Relaxed structures: HgZnS2

One point defect at a time was put into HgZnS2: Hg-on-Zn antisite; Hg vacancy; S interstitial. The perfect cell has 36 atoms. Its lattice was held, and the atoms relaxed.

A neutral Hg-on-Zn antisite in HgZnS2 (P3m1), 36-atom cell, relaxed in PBEsol (VASP):
{"group": "R3m", "cell": {"a": 11.844, "c": 19.736}, "sites": [["Hg", "3a", 0, 0, 0.8881], ["Hg", "9b", 0.2201, 0.4402, 0.7289], ["Hg", "9b", 0.2207, 0.4414, 0.3889], ["Hg", "9b", 0.2219, 0.111, 0.393], ["S", "3a", 0, 0, 0.0148], ["S", "3a", 0, 0, 0.3389], ["S", "3a", 0, 0, 0.6722], ["S", "9b", 0.2145, 0.4291, 0.5158], ["S", "9b", 0.2216, 0.1108, 0.5197], ["S", "9b", 0.2219, 0.4438, 0.8551], ["S", "18c", 0.0009, 0.3315, 0.0046], ["Zn", "3a", 0, 0, 0.2217], ["Zn", "3a", 0, 0, 0.5551], ["Zn", "18c", 0.0023, 0.3341, 0.2212]]}

A neutral Hg vacancy in HgZnS2 (P3m1), 36-atom cell, spin-polarized, relaxed in PBEsol (VASP):
{"group": "R3m", "cell": {"a": 11.844, "c": 19.736}, "sites": [["Hg", "3a", 0, 0, 0.6127], ["Hg", "3a", 0, 0, 0.9481], ["Hg", "18c", 0.0063, 0.3227, 0.2791], ["S", "3a", 0, 0, 0.074], ["S", "3a", 0, 0, 0.4061], ["S", "3a", 0, 0, 0.7416], ["S", "9b", 0.0951, 0.1901, 0.2294], ["S", "9b", 0.1063, 0.5531, 0.2306], ["S", "9b", 0.1104, 0.5552, 0.5608], ["S", "18c", 0.0016, 0.3349, 0.0751], ["Zn", "9b", 0.1066, 0.2132, 0.4445], ["Zn", "9b", 0.1096, 0.5548, 0.4424], ["Zn", "9b", 0.1105, 0.5552, 0.7795]]}

A neutral S interstitial in HgZnS2 (P3m1), 36-atom cell, relaxed in PBEsol (VASP):
37
Lattice="0 6.8383 6.5785 -5.9221 3.4191 -6.5785 -5.9221 -3.4191 6.5785" pbc="T T T"
S -6.976 4.036 -0.902
S -3.711 4.558 -0.786
S -9.837 1.109 -0.748
S -5.85 1.059 -0.718
S -1.931 1.085 -0.748
S -5.857 7.9 -0.716
Zn -3.895 2.285 -0.157
Zn -7.842 2.105 0.034
Zn -5.597 5.636 0.094
S -4.381 2.572 2.083
S -0.241 2.188 2.215
S -9.866 5.558 2.245
S -7.924 9.018 2.242
S -9.807 -1.086 2.259
S -5.859 -1.141 2.295
S -8.047 2.227 2.306
S -5.885 5.849 2.337
Hg -2.58 1.052 2.69
Hg -7.747 4.513 3.265
Hg -6.067 1.113 3.373
Hg -10.138 1.206 3.35
Hg -3.883 4.691 3.401
Hg -5.857 8.168 3.403
S -2.401 2.06 5.086
S -5.927 1.103 5.847
S -7.874 4.561 5.814
S -4.006 4.658 5.878
Zn -5.878 -1.169 6.523
Zn -1.931 5.615 6.501
Zn -9.859 5.668 6.525
Zn -7.792 2.316 6.553
Zn -4.108 2.379 6.56
Zn -5.958 5.694 6.566
S -7.816 2.289 8.863
Hg -5.923 0.983 9.944
Hg -3.972 4.372 9.91
Hg -7.867 4.579 9.905
